ScCuZnGa (F-43m)

ScCuZnGa was built from ScNiZnGa (F-43m) by replacing Ni by Cu.

The geometry is from r2SCAN (our DFT code, 500 eV cutoff) under symmetry constraints. Values from the hybrid HSE06 (our DFT code) follow a separate relaxation.

Computing times, on virtual CPUs of a shared AMD EPYC server
Method | k-points | One run
r2SCAN (our DFT code) | 10×10×10 | 27 s on 1 CPU
MS-B86bl (VASP) | 10×10×10 | not given
MS2 (GPAW) | 10×10×10 | not given
HSE06 (our DFT code) | 8×8×8 | 27 s on 4 CPUs
One run is the wall time to compute the 4-atom cell from scratch, at fixed geometry with those k-points, plus any analysis of its bands, orbitals and charges, which differs between methods.

The plasma energy is the unscreened one, from the bands' slopes on the Fermi surface, which was sampled on a fine grid of its own, and not on the k-mesh. It is not the plasmon's energy, which is shifted by transitions between bands. Among metals that have been measured, Drude fits to optical data mostly come within 10% of such values for simple and noble metals. They are up to about 40% lower for transition metals and their compounds, and lower still for strongly correlated ones. The resistivity is only the part that phonons cause in a perfect, ordered crystal, by the Boltzmann equation with harmonic phonons and no thermal expansion. ABINIT's is scaled to our DFT code's PBEsol plasma energy. In tests, half of 74 compounds measured 1.1 to 2 times r2SCAN's value, or 1.2 to 2.1 times PBEsol's, in part from their defects. A quarter measured more, carbides often several times as much, and a few about a third less than was computed. HSE06 tends to make a metal's bands too wide and its moments too large, so a GGA is often nearer to measurement.

The crystal is cubic (F-43m). Its primitive cell in POSCAR format:
ScCuZnGa
1.0
0 3.1143 3.1143
3.1143 0 3.1143
3.1143 3.1143 0
Sc Cu Zn Ga
1 1 1 1
Direct
0 0 0
0.75 0.75 0.75
0.25 0.25 0.25
0.5 0.5 0.5

At 0 K, r2SCAN finds no imaginary vibration in a supercell of 256 atoms.

Formation energy (eV/atom): r2SCAN gives −0.359, HSE06 gives −0.360
Volume per atom (Å³): r2SCAN gives 15.10, HSE06 gives 15.51
Resistivity from phonons at 300 K (mean over directions), in μΩ cm: r2SCAN gives 13.9
Drude plasma energy (mean over directions), in eV: r2SCAN gives 5.89

It has no band gap in r2SCAN. It has none in HSE06 either. In ABINIT, PBEsol gives a resistivity from phonons at 300 K (mean over directions) of 14.9 μΩ cm (while in our DFT code it gives 13.7 μΩ cm).